Cubic Cd3Cr4O6F6 from first principles

The starting structure is that of Zn3Sb4O6F6 (I-43m), with Sb replaced by Cr, and Zn replaced by Cd.

Method
VASP relaxed the atoms and the lattice in PBE+U, with PBE PAW potentials (O, F, Cr_pv, Cd), a 520 eV cutoff, Gaussian smearing of 0.05 eV, U = 3.7 eV on Cr d and 4×4×4 k-points along the computed cell's own vectors. r2SCAN was run once at that geometry, with no U, from the same starting spins. Its potential for Cr has the 3p shell in the core. The spins are collinear and spin–orbit coupling is left out, so no moment has an orbital part. An atom's moment is the part within a sphere round it, so the atoms' moments needn't add up to the cell's. In a test, such moments on V to Ni lay typically 0.2 to 0.4 μB from measured ordered moments. In a test, a search of spin orders like the one below ended with antiparallel spins for three in four known antiferromagnets, and with parallel ones for seven in eight ferromagnets.

Computing times, on virtual CPUs of a shared Intel Xeon server
Method | k-points | Work | Runs | Total CPU time
PBE+U (VASP) | 4×4×4 | 1 cell of 19 atoms, relaxed | 4 | 1.9 h
r2SCAN (VASP) | 4×4×4 | 1 cell of 19 atoms, fixed geometry | 1 | 56 min
A total includes any relaxation, mostly from another method's geometry, and further runs for band edges, spin states, other properties or references, whose cells and meshes can differ.

A machine-learned potential finds that the relaxed structure, once disturbed, distorts and gains about 332 meV per atom or more. The PBE+U formation energy is against the pure elements, each relaxed by the same method but with no U on Cr. It includes the fitted corrections of Wang et al. (2021) that the Materials Project uses: −0.687 eV for each O, −0.462 eV for each F and −1.999 eV for each Cr. In a test on known compounds, such values lay typically 0.05 eV per atom from measured enthalpies, and over 0.18 in one case of ten. It doesn't show whether the crystal is stable against other compounds.

Results
Net spin moment of the 19-atom cell: PBE+U gives 12.00 μB, r2SCAN gives 12.00 μB
Formation energy: PBE+U gives −1.943 eV/atom
Volume: PBE+U gives 18.29 Å³ per atom

In PBE+U the state given has parallel spins, and a gap at the computed k-points. Its spins started with sizes of 4 μB on Cr. The crystal was first relaxed from a start with parallel spins, and two other patterns of signs were then tried at that geometry. The first state is the one given. The nearest other had antiparallel spins that don't cancel, with a net moment of 6.00 μB for this cell, and lay 50 meV per atom of Cr above it. An order that wasn't tried may lie lower. The relaxation kept the symmetry of the atoms and their starting spins. Any distortions of under 0.02 Å were then averaged out.

Structure
The crystal is cubic (I-43m). Its 19-atom cell in POSCAR format:
Cd3Cr4O6F6
1.0
-4.4287 4.4287 4.4287
4.4287 -4.4287 4.4287
4.4287 4.4287 -4.4287
O F Cr Cd
6 6 4 3
Direct
0 0.7644 0.7644
0.2356 0 0.2356
0 0.2356 0.2356
0.7644 0 0.7644
0.2356 0.2356 0
0.7644 0.7644 0
0.25 0.75 0.5
0.75 0.25 0.5
0.5 0.25 0.75
0.5 0.75 0.25
0.75 0.5 0.25
0.25 0.5 0.75
0.2497 0 0
0 0 0.2497
0 0.2497 0
0.7503 0.7503 0.7503
0 0.5 0.5
0.5 0 0.5
0.5 0.5 0

Spin moments in μB, in the same order of atoms:
PBE+U: −0.12 −0.12 −0.12 −0.12 −0.12 −0.12 0.00 0.00 0.00 0.00 0.00 0.00 3.06 3.06 3.06 3.06 0.00 0.00 0.00
r2SCAN: −0.08 −0.08 −0.08 −0.08 −0.08 −0.08 0.00 0.00 0.00 0.00 0.00 0.00 2.96 2.96 2.96 2.96 0.00 0.00 0.00